Relaxed structures: PbTe3

In PbTe3, a fraction x of the Pb atoms was replaced by Ge. Every composition used one cell of 16 atoms with 4 of these sites, and the atoms and the lattice relaxed.

PbTe3 (P4/mmm), relaxed in r2SCAN (VASP):
{"group": "P4/mmm", "cell": {"a": 4.575, "c": 6.44}, "sites": [["Pb", "1a", 0, 0, 0], ["Te", "1b", 0, 0, 0.5], ["Te", "1c", 0.5, 0.5, 0], ["Te", "1d", 0.5, 0.5, 0.5]]}

PbTe3 (P4/mmm), relaxed in PBEsol (VASP):
{"group": "P4/mmm", "cell": {"a": 4.509, "c": 6.361}, "sites": [["Pb", "1a", 0, 0, 0], ["Te", "1b", 0, 0, 0.5], ["Te", "1c", 0.5, 0.5, 0], ["Te", "1d", 0.5, 0.5, 0.5]]}

PbTe3 (P4/mmm), relaxed in SG4 (VASP):
{"group": "P4/mmm", "cell": {"a": 4.486, "c": 6.333}, "sites": [["Pb", "1a", 0, 0, 0], ["Te", "1b", 0, 0, 0.5], ["Te", "1c", 0.5, 0.5, 0], ["Te", "1d", 0.5, 0.5, 0.5]]}

Pb3GeTe12 (I4/mmm), unstable to distortion according to a learned potential, relaxed in PBEsol (VASP):
{"group": "I4/mmm", "cell": {"a": 8.926, "c": 12.61}, "sites": [["Ge", "2a", 0, 0, 0], ["Pb", "2b", 0, 0, 0.5], ["Pb", "4c", 0, 0.5, 0], ["Te", "4d", 0, 0.5, 0.25], ["Te", "4e", 0, 0, 0.2425], ["Te", "8f", 0.25, 0.25, 0.25], ["Te", "8h", 0.2416, 0.2416, 0]]}

Pb3GeTe12 (I4/mmm), unstable to distortion according to a learned potential, relaxed in SG4 (VASP):
{"group": "I4/mmm", "cell": {"a": 8.881, "c": 12.548}, "sites": [["Ge", "2a", 0, 0, 0], ["Pb", "2b", 0, 0, 0.5], ["Pb", "4c", 0, 0.5, 0], ["Te", "4d", 0, 0.5, 0.25], ["Te", "4e", 0, 0, 0.2418], ["Te", "8f", 0.25, 0.25, 0.25], ["Te", "8h", 0.2411, 0.2411, 0]]}

PbGeTe6 (P4/mmm), relaxed in PBEsol (VASP):
{"group": "P4/mmm", "cell": {"a": 6.259, "c": 6.259}, "sites": [["Ge", "1a", 0, 0, 0], ["Pb", "1c", 0.5, 0.5, 0], ["Te", "1b", 0, 0, 0.5], ["Te", "1d", 0.5, 0.5, 0.5], ["Te", "2e", 0, 0.5, 0.5], ["Te", "2f", 0, 0.5, 0]]}

PbGeTe6 (P4/mmm), relaxed in SG4 (VASP):
{"group": "P4/mmm", "cell": {"a": 6.225, "c": 6.226}, "sites": [["Ge", "1a", 0, 0, 0], ["Pb", "1c", 0.5, 0.5, 0], ["Te", "1b", 0, 0, 0.5], ["Te", "1d", 0.5, 0.5, 0.5], ["Te", "2e", 0, 0.5, 0.5], ["Te", "2f", 0, 0.5, 0]]}

PbGe3Te12 (I4/mmm), unstable to distortion according to a learned potential, relaxed in PBEsol (VASP):
{"group": "I4/mmm", "cell": {"a": 8.756, "c": 12.388}, "sites": [["Ge", "2b", 0, 0, 0.5], ["Ge", "4c", 0, 0.5, 0], ["Pb", "2a", 0, 0, 0], ["Te", "4d", 0, 0.5, 0.25], ["Te", "4e", 0, 0, 0.2579], ["Te", "8f", 0.25, 0.25, 0.25], ["Te", "8h", 0.2418, 0.2418, 0.5]]}

PbGe3Te12 (I4/mmm), unstable to distortion according to a learned potential, relaxed in SG4 (VASP):
{"group": "I4/mmm", "cell": {"a": 8.704, "c": 12.319}, "sites": [["Ge", "2b", 0, 0, 0.5], ["Ge", "4c", 0, 0.5, 0], ["Pb", "2a", 0, 0, 0], ["Te", "4d", 0, 0.5, 0.25], ["Te", "4e", 0, 0, 0.2584], ["Te", "8f", 0.25, 0.25, 0.25], ["Te", "8h", 0.2414, 0.2414, 0.5]]}

GeTe3 (P4/mmm), relaxed in SG4 (VASP):
{"group": "P4/mmm", "cell": {"a": 4.311, "c": 6.103}, "sites": [["Ge", "1a", 0, 0, 0], ["Te", "1b", 0, 0, 0.5], ["Te", "1c", 0.5, 0.5, 0], ["Te", "1d", 0.5, 0.5, 0.5]]}
